Relaxed structures: Fe6Ga2B

In Fe6Ga2B, one Ga atom in 6 was replaced by Ge, Cd or Sn. All runs used one cell of 27 atoms, in which the atoms and the lattice relaxed.

Fe6Ga2B (P31m), spin-polarized, relaxed in r2SCAN+rVV10:
{"group": "P31m", "cell": {"a": 6.413, "c": 2.901}, "sites": [["B", "1a", 0, 0, 0.5002], ["Fe", "3c", 0, 0.3609, 0.4999], ["Fe", "3c", 0, 0.7597, 0.0001], ["Ga", "2b", "1/3", "2/3", 0.9999]]}

Fe6Ga2B (P31m), spin-polarized, relaxed in HISS:
{"group": "P31m", "cell": {"a": 6.517, "c": 2.933}, "sites": [["B", "1a", 0, 0, 0.5004], ["Fe", "3c", 0, 0.3544, 0.4998], ["Fe", "3c", 0, 0.7602, 0.0002], ["Ga", "2b", "1/3", "2/3", 0.9997]]}

Fe6Ga2B (P31m), spin-polarized, relaxed in HSE06:
{"group": "P31m", "cell": {"a": 6.505, "c": 2.946}, "sites": [["B", "1a", 0, 0, 0.5002], ["Fe", "3c", 0, 0.3549, 0.4999], ["Fe", "3c", 0, 0.7605, 0.0002], ["Ga", "2b", "1/3", "2/3", 0.9999]]}

Ge substituting for Ga in Fe6Ga2B (P31m), 1 in 6, spin-polarized, relaxed in r2SCAN:
{"group": "R3", "cell": {"a": 11.092, "c": 8.788}, "sites": [["B", "9b", 0.0012, 0.3337, 0.5], ["Fe", "9b", 0.0788, 0.4925, 0.9993], ["Fe", "9b", 0.0793, 0.4921, 0.6676], ["Fe", "9b", 0.0796, 0.2525, 0.6663], ["Fe", "9b", 0.2103, 0.1193, 0.4993], ["Fe", "9b", 0.2105, 0.1194, 0.834], ["Fe", "9b", 0.2123, 0.761, 0.8334], ["Ga", "3a", 0, 0, 0.0048], ["Ga", "3a", 0, 0, 0.3283], ["Ga", "9b", 0, 0.6666, 0.0001], ["Ge", "3a", 0, 0, 0.6667]]}

Ge substituting for Ga in Fe6Ga2B (P31m), 1 in 6, spin-polarized, relaxed in PBEsol:
{"group": "R3", "cell": {"a": 10.946, "c": 8.569}, "sites": [["B", "9b", 0.0015, 0.3341, 0.5], ["Fe", "9b", 0.0781, 0.491, 0.9994], ["Fe", "9b", 0.0787, 0.4909, 0.6679], ["Fe", "9b", 0.079, 0.253, 0.6659], ["Fe", "9b", 0.2072, 0.1222, 0.4993], ["Fe", "9b", 0.2077, 0.1225, 0.834], ["Fe", "9b", 0.2097, 0.7559, 0.8334], ["Ga", "3a", 0, 0, 0.0047], ["Ga", "3a", 0, 0, 0.3283], ["Ga", "9b", 0, 0.6665, 0], ["Ge", "3a", 0, 0, 0.6669]]}

Ge substituting for Ga in Fe6Ga2B (P31m), 1 in 6, spin-polarized, relaxed in r2SCAN+rVV10:
{"group": "R3", "cell": {"a": 11.057, "c": 8.755}, "sites": [["B", "9b", 0.0012, 0.3337, 0.5], ["Fe", "9b", 0.0791, 0.4929, 0.9993], ["Fe", "9b", 0.0794, 0.4925, 0.6676], ["Fe", "9b", 0.0798, 0.2524, 0.6663], ["Fe", "9b", 0.21, 0.1196, 0.4993], ["Fe", "9b", 0.2103, 0.1197, 0.834], ["Fe", "9b", 0.2121, 0.7604, 0.8334], ["Ga", "3a", 0, 0, 0.0048], ["Ga", "3a", 0, 0, 0.3284], ["Ga", "9b", 0, 0.6666, 0.0001], ["Ge", "3a", 0, 0, 0.6667]]}

Ge substituting for Ga in Fe6Ga2B (P31m), 1 in 6, spin-polarized, relaxed in HISS:
{"group": "R3", "cell": {"a": 11.237, "c": 8.918}, "sites": [["B", "9b", 0.0014, 0.3305, 0.8237], ["Fe", "9b", 0.0762, 0.4889, 0.9941], ["Fe", "9b", 0.0794, 0.2502, 0.6558], ["Fe", "9b", 0.0801, 0.4939, 0.6643], ["Fe", "9b", 0.2072, 0.1212, 0.8392], ["Fe", "9b", 0.2073, 0.1199, 0.5035], ["Fe", "9b", 0.2122, 0.7639, 0.836], ["Ga", "3a", 0, 0, 0.0196], ["Ga", "3a", 0, 0, 0.3313], ["Ga", "9b", 0.0006, 0.6648, 0.0084], ["Ge", "3a", 0, 0, 0.6743]]}

Ge substituting for Ga in Fe6Ga2B (P31m), 1 in 6, spin-polarized, relaxed in HSE06:
{"group": "R3", "cell": {"a": 11.257, "c": 8.838}, "sites": [["B", "9b", 0.0013, 0.3339, 0.5007], ["Fe", "9b", 0.0792, 0.4928, 0.9994], ["Fe", "9b", 0.0795, 0.2537, 0.0016], ["Fe", "9b", 0.0801, 0.2523, 0.667], ["Fe", "9b", 0.2124, 0.1169, 0.4993], ["Fe", "9b", 0.2128, 0.1173, 0.8333], ["Fe", "9b", 0.2137, 0.7645, 0.833], ["Ga", "3a", 0, 0, 0.0049], ["Ga", "3a", 0, 0, 0.3277], ["Ga", "9b", 0.0004, 0.6668, 0.9996], ["Ge", "3a", 0, 0, 0.666]]}

Cd substituting for Ga in Fe6Ga2B (P31m), 1 in 6, spin-polarized, relaxed in r2SCAN:
{"group": "R3", "cell": {"a": 11.285, "c": 8.733}, "sites": [["B", "9b", 0.0012, 0.3308, 0.8336], ["Cd", "3a", 0, 0, 0.3318], ["Fe", "9b", 0.0743, 0.4875, 0.001], ["Fe", "9b", 0.0781, 0.2513, 0.0019], ["Fe", "9b", 0.0806, 0.2522, 0.6643], ["Fe", "9b", 0.209, 0.7659, 0.8307], ["Fe", "9b", 0.2103, 0.7656, 0.1691], ["Fe", "9b", 0.2105, 0.1182, 0.8332], ["Ga", "3a", 0, 0, 0.0051], ["Ga", "3a", 0, 0, 0.6615], ["Ga", "9b", 0, 0.6677, 0.3333]]}

Cd substituting for Ga in Fe6Ga2B (P31m), 1 in 6, spin-polarized, relaxed in PBEsol:
{"group": "R3", "cell": {"a": 11.121, "c": 8.536}, "sites": [["B", "9b", 0.0018, 0.3301, 0.1671], ["Cd", "3a", 0, 0, 0.6643], ["Fe", "9b", 0.0732, 0.485, 0.335], ["Fe", "9b", 0.0775, 0.2512, 0.3356], ["Fe", "9b", 0.0802, 0.2524, 0.997], ["Fe", "9b", 0.207, 0.7625, 0.1627], ["Fe", "9b", 0.2086, 0.1221, 0.167], ["Fe", "9b", 0.2087, 0.7619, 0.5031], ["Ga", "3a", 0, 0, 0.3379], ["Ga", "3a", 0, 0, 0.9957], ["Ga", "9b", 0.0002, 0.6686, 0.6666]]}

Cd substituting for Ga in Fe6Ga2B (P31m), 1 in 6, spin-polarized, relaxed in r2SCAN+rVV10:
{"group": "R3", "cell": {"a": 11.245, "c": 8.699}, "sites": [["B", "9b", 0.0013, 0.3307, 0.8336], ["Cd", "3a", 0, 0, 0.3317], ["Fe", "9b", 0.0745, 0.4879, 0.0011], ["Fe", "9b", 0.0783, 0.2511, 0.0019], ["Fe", "9b", 0.0809, 0.252, 0.6642], ["Fe", "9b", 0.2087, 0.7653, 0.8307], ["Fe", "9b", 0.21, 0.7649, 0.1691], ["Fe", "9b", 0.2101, 0.1186, 0.8332], ["Ga", "3a", 0, 0, 0.0052], ["Ga", "3a", 0, 0, 0.6615], ["Ga", "9b", 0.0011, 0.6667, 0]]}

Cd substituting for Ga in Fe6Ga2B (P31m), 1 in 6, spin-polarized, relaxed in HISS:
{"group": "R3", "cell": {"a": 11.39, "c": 8.876}, "sites": [["B", "9b", 0.0012, 0.331, 0.1664], ["Cd", "3a", 0, 0, 0.6653], ["Fe", "9b", 0.0743, 0.4857, 0.3347], ["Fe", "9b", 0.079, 0.2522, 0.3352], ["Fe", "9b", 0.08, 0.252, 0.9965], ["Fe", "9b", 0.211, 0.7686, 0.1641], ["Fe", "9b", 0.212, 0.1165, 0.1671], ["Fe", "9b", 0.2124, 0.7682, 0.5024], ["Ga", "3a", 0, 0, 0.3386], ["Ga", "3a", 0, 0, 0.9952], ["Ga", "9b", 0.0004, 0.6691, 0.6673]]}

Cd substituting for Ga in Fe6Ga2B (P31m), 1 in 6, spin-polarized, relaxed in HSE06:
{"group": "R3", "cell": {"a": 11.481, "c": 8.744}, "sites": [["B", "9b", 0.0014, 0.3318, 0.8335], ["Cd", "3a", 0, 0, 0.3328], ["Fe", "9b", 0.0749, 0.4887, 0.001], ["Fe", "9b", 0.0792, 0.2516, 0.0013], ["Fe", "9b", 0.0809, 0.2524, 0.6649], ["Fe", "9b", 0.2117, 0.7689, 0.8309], ["Fe", "9b", 0.2133, 0.7697, 0.1692], ["Fe", "9b", 0.2138, 0.1159, 0.8331], ["Ga", "3a", 0, 0, 0.0032], ["Ga", "3a", 0, 0, 0.6623], ["Ga", "9b", 0, 0.6679, 0.3333]]}

Sn substituting for Ga in Fe6Ga2B (P31m), 1 in 6, spin-polarized, relaxed in r2SCAN:
{"group": "R3", "cell": {"a": 11.225, "c": 8.812}, "sites": [["B", "9b", 0.001, 0.331, 0.8333], ["Fe", "9b", 0.074, 0.4862, 0.0003], ["Fe", "9b", 0.0786, 0.252, 0.0012], ["Fe", "9b", 0.0802, 0.2528, 0.6652], ["Fe", "9b", 0.2089, 0.7642, 0.8289], ["Fe", "9b", 0.21, 0.7629, 0.1705], ["Fe", "9b", 0.2126, 0.1201, 0.8339], ["Ga", "3a", 0, 0, 0.6692], ["Ga", "3a", 0, 0, 0.998], ["Ga", "9b", 0.0005, 0.6686, 0.3336], ["Sn", "3a", 0, 0, 0.3317]]}

Sn substituting for Ga in Fe6Ga2B (P31m), 1 in 6, spin-polarized, relaxed in PBEsol:
{"group": "R3", "cell": {"a": 11.075, "c": 8.626}, "sites": [["B", "9b", 0.0011, 0.3313, 0.1668], ["Fe", "9b", 0.0738, 0.4854, 0.3342], ["Fe", "9b", 0.0779, 0.2528, 0.3344], ["Fe", "9b", 0.0799, 0.2533, 0.9984], ["Fe", "9b", 0.2071, 0.7597, 0.161], ["Fe", "9b", 0.2083, 0.7591, 0.505], ["Fe", "9b", 0.2099, 0.7547, 0.8338], ["Ga", "3a", 0, 0, 0.003], ["Ga", "3a", 0, 0, 0.3308], ["Ga", "9b", 0.0024, 0.6668, 0.3334], ["Sn", "3a", 0, 0, 0.6653]]}

Sn substituting for Ga in Fe6Ga2B (P31m), 1 in 6, spin-polarized, relaxed in r2SCAN+rVV10:
{"group": "R3", "cell": {"a": 11.188, "c": 8.776}, "sites": [["B", "9b", 0.001, 0.331, 0.1667], ["Fe", "9b", 0.0742, 0.4866, 0.3337], ["Fe", "9b", 0.0788, 0.2518, 0.3346], ["Fe", "9b", 0.0805, 0.2525, 0.9984], ["Fe", "9b", 0.2086, 0.7635, 0.1622], ["Fe", "9b", 0.2097, 0.7624, 0.5039], ["Fe", "9b", 0.2124, 0.1205, 0.1673], ["Ga", "3a", 0, 0, 0.0024], ["Ga", "3a", 0, 0, 0.3315], ["Ga", "9b", 0.0005, 0.6686, 0.6669], ["Sn", "3a", 0, 0, 0.665]]}

Sn substituting for Ga in Fe6Ga2B (P31m), 1 in 6, spin-polarized, relaxed in HISS:
{"group": "R3", "cell": {"a": 11.458, "c": 8.825}, "sites": [["B", "9b", 0.0011, 0.3316, 0.1666], ["Fe", "9b", 0.0758, 0.4876, 0.3337], ["Fe", "9b", 0.0788, 0.2517, 0.3348], ["Fe", "9b", 0.08, 0.2526, 0.9978], ["Fe", "9b", 0.2126, 0.7681, 0.1636], ["Fe", "9b", 0.2136, 0.7681, 0.5029], ["Fe", "9b", 0.2155, 0.7654, 0.8335], ["Ga", "3a", 0, 0, 0.0051], ["Ga", "3a", 0, 0, 0.3292], ["Ga", "9b", 0.0002, 0.6682, 0.6671], ["Sn", "3a", 0, 0, 0.6659]]}

Sn substituting for Ga in Fe6Ga2B (P31m), 1 in 6, spin-polarized, relaxed in HSE06:
{"group": "R3", "cell": {"a": 11.391, "c": 8.87}, "sites": [["B", "9b", 0.0011, 0.3315, 0.8338], ["Fe", "9b", 0.075, 0.4874, 0.0006], ["Fe", "9b", 0.0787, 0.252, 0.0013], ["Fe", "9b", 0.0802, 0.2529, 0.6656], ["Fe", "9b", 0.212, 0.7673, 0.8297], ["Fe", "9b", 0.2134, 0.7674, 0.1696], ["Fe", "9b", 0.2152, 0.7642, 0.5], ["Ga", "3a", 0, 0, 0.6707], ["Ga", "3a", 0, 0, 0.9957], ["Ga", "9b", 0.0002, 0.6681, 0.3332], ["Sn", "3a", 0, 0, 0.3319]]}
